Crystal record: Co2PdPt3Ni2 (Amm2)

Co2PdPt3Ni2 was modelled from CoPt2Ni (Cmmm; itself made from CoPt by substitution) by replacing 25% of the Pt by Pd in an ordered pattern.

PBEsol: plane-wave DFT (VASP), gave the structure
PET-OMat-S: machine-learned potential, relaxed for itself

Computing times, on virtual CPUs of a shared Intel Xeon (Granite Rapids) server
Method | k-points | One run
PBEsol (VASP) | 7×7×13 | 2.7 min on 6 CPUs
PET-OMat-S | n/a | under 1 s on 1 CPU
One run is the wall time to compute the 8-atom cell from scratch, at fixed geometry with those k-points, plus any analysis of its bands, orbitals and charges, which differs between methods.

The density of states is a broadened average over interpolated bands, and can be 20% or more from the value at the Fermi level itself. The spins were started parallel, and another order may lie lower.

The crystal is orthorhombic (Amm2). Its primitive cell in POSCAR format:
Co2PdPt3Ni2
1.0
2.6675 -7.2162 0
2.6675 7.2162 0
0 0 2.6651
Co Ni Pd Pt
2 2 1 3
Direct
0.8801 0.1289 0
0.1289 0.8801 0
0.3709 0.6223 0
0.6223 0.3709 0
0.7495 0.7495 0.5
0.2485 0.2485 0.5
0.5015 0.9983 0.5
0.9983 0.5015 0.5

Property | PBEsol | PET-OMat-S
Formation energy (eV/atom) | −0.054 | −0.067
Spin moment per atom (μB) | 0.82 | n/a
Volume per atom (Å³) | 12.83 | 13.33
Bulk modulus (GPa) | n/a | 177
Density of states within 0.4 eV of E_F (states/eV per atom) | 1.31 | n/a

It has no band gap in PBEsol, and the states at the Fermi level are mainly Co d, Ni d and Pt d.

At 0 K, PET-OMat-S finds no imaginary vibration in a supercell of 32 atoms. Its PBEsol energy of mixing from CoPt2Ni and CoPd2Ni in the Cmmm structure is −5 meV/atom.